Magnetic moments of ZrCo2P12 (C2/c)

The starting structure is that of TiMn2P12 (C2/c), with Mn replaced by Co, and Ti replaced by Zr.

VASP relaxed the atoms and the lattice in PBE, with PBE PAW potentials (P, Co, Zr_sv), a 520 eV cutoff, Gaussian smearing of 0.1 eV and 5×5×3 k-points along the computed cell's own vectors. The spins are collinear and spin–orbit coupling is left out, so no moment has an orbital part. An atom's moment is the part within a sphere round it, so the atoms' moments needn't add up to the cell's.

Computing times, on virtual CPUs of a shared server
Method | k-points | Work | Runs | Total CPU time
PBE (VASP) | 5×5×3 | 1 cell of 30 atoms, relaxed | 4 | 7.9 h
A total includes any relaxation, mostly from another method's geometry, and further runs for band edges, spin states, other properties or references, whose cells and meshes can differ.

The PBE formation energy is against the pure elements, each relaxed by the same method, and has no fitted corrections. In a test on known compounds, such values lay typically 0.05 eV per atom from measured enthalpies, and over 0.18 in one case of ten. It doesn't show whether the crystal is stable against other compounds.

The crystal is monoclinic, C2/c (No. 15), with a = 16.773 Å, b = 5.761 Å, c = 10.878 Å, β = 117.9°. These and the sites are of the conventional cell, and the computed one has 30 atoms.

Element | Site | Position | Spin moment in PBE (μB)
P | 8f | 0.2245, 0.1888, 0.0733 | 0.00
P | 8f | 0.0682, 0.3525, 0.1717 | 0.00
P | 8f | 0.3425, 0.3361, 0.2518 | 0.00
P | 8f | 0.0275, 0.0529, 0.4279 | 0.00
P | 8f | 0.1167, 0.4550, 0.0114 | 0.00
P | 8f | 0.1854, 0.1825, 0.3543 | 0.00
Co | 8f | 0.1720, 0.1772, 0.5527 | 0.00
Zr | 4e | 0, 0.7004, 1/4 | 0.00

Property | Method and value
Net spin moment of the 30-atom cell | PBE gives 0.00 μB
Formation energy | PBE gives −0.438 eV/atom
Volume | PBE gives 15.49 Å³ per atom

In PBE the state given has no atom with a moment of 0.1 μB or more, and no gap or one of under 0.1 eV. Its spins started with sizes of 2.5 μB on Co. The crystal was first relaxed from a start with parallel spins, and two other patterns of signs were then tried at that geometry. Both ended with much the same moments as the first. An order that wasn't tried may lie lower. The relaxation kept the symmetry of the atoms and their starting spins. Any distortions of under 0.02 Å were then averaged out.